Computed properties of Hg3ZnS3Se (Pm)

Hg3ZnS3Se was built from Cd3ZnS3Se (Pm; itself made from CdS by substitution) by replacing Cd by Hg.

How was it computed?
VASP relaxed the cell in r2SCAN, with PBE PAW potentials (S, Zn, Se, Hg), a 450 eV cutoff, Gaussian smearing of 0.02 eV. That geometry also served for the hybrid PBE0 (VASP). A copy was also relaxed with PBEsol (VASP).

Computing times, on virtual CPUs of a shared Intel Xeon server
Method | k-points | One run
r2SCAN (VASP) | 4×6×4 | not given
r2SCAN (GPAW) | 4×6×4 | 3.5 min on 4 CPUs
PBEsol (VASP) | 4×6×4 | not given
SCAN (GPAW) | 4×6×4 | 3.9 min on 4 CPUs
PBE0 (VASP) | 2×3×2 | not given
One run is the wall time to compute the 8-atom cell from scratch, at fixed geometry with those k-points, plus any analysis of its bands, orbitals and charges, which differs between methods.

Spin-orbit coupling is left out of the properties listed below, though the crystal holds Hg. The formation energy's elemental references include the S8 molecule.

Where are the atoms?
The crystal is monoclinic, Pm (No. 6), with a = 6.785 Å, b = 4.141 Å, c = 7.175 Å, β = 90.2°. Its sites are S 1a (0.652, 0, 0.334), 1a (0.117, 0, 0.647), 1b (0.617, 1/2, 0.832); Zn 1a (0.996, 0, 0.343); Se 1b (0.113, 1/2, 0.186); Hg 1b (0.505, 1/2, 0.172), 1a (0.495, 0, 0.658), 1b (0.996, 1/2, 0.829). Zn has 2 S at 2.33 and 2 Se at 2.49 Å.

What does the calculation predict?
Property | Method and value
Band gap (eV) | r2SCAN gives 0.25, PBE0 gives 1.60, PBEsol gives 0.00
Formation energy (eV/atom) | r2SCAN gives −0.372, PBEsol gives −0.310
Volume per atom (Å³) | r2SCAN gives 25.20, PBEsol gives 24.66

The r2SCAN gap is so narrow that the bands may be crossed or inverted. In GPAW, r2SCAN gives a band gap of 0.34 eV and a formation energy of −0.421 eV/atom.

What is known of its stability?
At 0 K, the machine-learned potential PET-MAD-S 1.6+D3(BJ) finds no imaginary vibration in a supercell of 32 atoms.